Relaxed structures: WSSe

Hydrostatic pressure was applied to WSSe. The atoms and the lattice relaxed at each pressure.

WSSe (R3m), relaxed in rev-vdW-DF2 (Quantum ESPRESSO):
{"group": "R3m", "cell": {"a": 3.238, "c": 19.017}, "sites": [["S", "3a", 0, 0, 0.2499], ["Se", "3a", 0, 0, 0.4213], ["W", "3a", 0, 0, 0.9976]]}

WSSe (R3m), relaxed in r2SCAN+rVV10 (VASP):
{"group": "R3m", "cell": {"a": 3.24, "c": 19.158}, "sites": [["S", "3a", 0, 0, 0.2512], ["Se", "3a", 0, 0, 0.4198], ["W", "3a", 0, 0, 0.9976]]}

WSSe (R3m), at 2 GPa, relaxed in r2SCAN+D3(BJ) (VASP):
{"group": "R3m", "cell": {"a": 3.218, "c": 18.499}, "sites": [["S", "3a", 0, 0, 0.2484], ["Se", "3a", 0, 0, 0.4228], ["W", "3a", 0, 0, 0.9975]]}

WSSe (R3m), at 2 GPa, relaxed in rev-vdW-DF2 (Quantum ESPRESSO):
{"group": "R3m", "cell": {"a": 3.221, "c": 18.475}, "sites": [["S", "3a", 0, 0, 0.2473], ["Se", "3a", 0, 0, 0.4239], ["W", "3a", 0, 0, 0.9974]]}

WSSe (R3m), at 2 GPa, relaxed in LDA (GPAW):
{"group": "R3m", "cell": {"a": 3.173, "c": 18.055}, "sites": [["S", "3a", 0, 0, 0.2464], ["Se", "3a", 0, 0, 0.425], ["W", "3a", 0, 0, 0.9973]]}

WSSe (R3m), at 4 GPa, relaxed in r2SCAN+D3(BJ) (VASP):
{"group": "R3m", "cell": {"a": 3.204, "c": 18.158}, "sites": [["S", "3a", 0, 0, 0.7533], ["Se", "3a", 0, 0, 0.5755], ["W", "3a", 0, 0, 0.0026]]}

WSSe (R3m), at 4 GPa, relaxed in rev-vdW-DF2 (Quantum ESPRESSO):
{"group": "R3m", "cell": {"a": 3.206, "c": 18.131}, "sites": [["S", "3a", 0, 0, 0.7543], ["Se", "3a", 0, 0, 0.5743], ["W", "3a", 0, 0, 0.0026]]}

WSSe (R3m), at 4 GPa, relaxed in LDA (GPAW):
{"group": "R3m", "cell": {"a": 3.16, "c": 17.744}, "sites": [["S", "3a", 0, 0, 0.7552], ["Se", "3a", 0, 0, 0.5733], ["W", "3a", 0, 0, 0.0027]]}

WSSe (R3m), at 4 GPa, relaxed in r2SCAN+rVV10 (VASP):
{"group": "R3m", "cell": {"a": 3.209, "c": 18.239}, "sites": [["S", "3a", 0, 0, 0.753], ["Se", "3a", 0, 0, 0.5758], ["W", "3a", 0, 0, 0.0026]]}

WSSe (R3m), at 6 GPa, relaxed in r2SCAN+D3(BJ) (VASP):
{"group": "R3m", "cell": {"a": 3.19, "c": 17.904}, "sites": [["S", "3a", 0, 0, 0.2455], ["Se", "3a", 0, 0, 0.4258], ["W", "3a", 0, 0, 0.9974]]}

WSSe (R3m), at 6 GPa, relaxed in rev-vdW-DF2 (Quantum ESPRESSO):
{"group": "R3m", "cell": {"a": 3.191, "c": 17.878}, "sites": [["S", "3a", 0, 0, 0.7556], ["Se", "3a", 0, 0, 0.573], ["W", "3a", 0, 0, 0.0027]]}

WSSe (R3m), at 6 GPa, relaxed in LDA (GPAW):
{"group": "R3m", "cell": {"a": 3.147, "c": 17.516}, "sites": [["S", "3a", 0, 0, 0.2436], ["Se", "3a", 0, 0, 0.4279], ["W", "3a", 0, 0, 0.9972]]}
